Relaxed structures: AlBN2

In AlBN2, every Al atom was replaced by Sc, In or Sb. Each began in the structure of AlBN2, and the atoms and the lattice relaxed within its symmetry.

AlBN2 (P-6m2), unstable to distortion according to a learned potential, relaxed in rVV10:
{"group": "P-6m2", "cell": {"a": 2.882, "c": 6.518}, "sites": [["Al", "1d", "1/3", "2/3", 0.5], ["B", "1a", 0, 0, 0], ["N", "1c", "1/3", "2/3", 0], ["N", "1f", "2/3", "1/3", 0.5]]}

ScBN2 (P-6m2), unstable to distortion according to a learned potential, relaxed in rVV10:
{"group": "P-6m2", "cell": {"a": 3.232, "c": 5.023}, "sites": [["B", "1a", 0, 0, 0], ["N", "1c", "1/3", "2/3", 0], ["N", "1f", "2/3", "1/3", 0.5], ["Sc", "1d", "1/3", "2/3", 0.5]]}

InBN2 (P-6m2), unstable to distortion according to a learned potential, relaxed in rVV10:
{"group": "P-6m2", "cell": {"a": 3.279, "c": 6.44}, "sites": [["B", "1a", 0, 0, 0], ["In", "1d", "1/3", "2/3", 0.5], ["N", "1c", "1/3", "2/3", 0], ["N", "1f", "2/3", "1/3", 0.5]]}

SbBN2 (P-6m2), unstable to distortion according to a learned potential, relaxed in rVV10:
{"group": "P-6m2", "cell": {"a": 3.464, "c": 5.031}, "sites": [["B", "1a", 0, 0, 0], ["N", "1c", "1/3", "2/3", 0], ["N", "1f", "2/3", "1/3", 0.5], ["Sb", "1d", "1/3", "2/3", 0.5]]}

ScBN2 (P-6m2), held on the lattice of AlBN2, relaxed in rVV10:
{"group": "P-6m2", "cell": {"a": 2.882, "c": 6.519}, "sites": [["B", "1a", 0, 0, 0], ["N", "1c", "1/3", "2/3", 0], ["N", "1f", "2/3", "1/3", 0.5], ["Sc", "1d", "1/3", "2/3", 0.5]]}
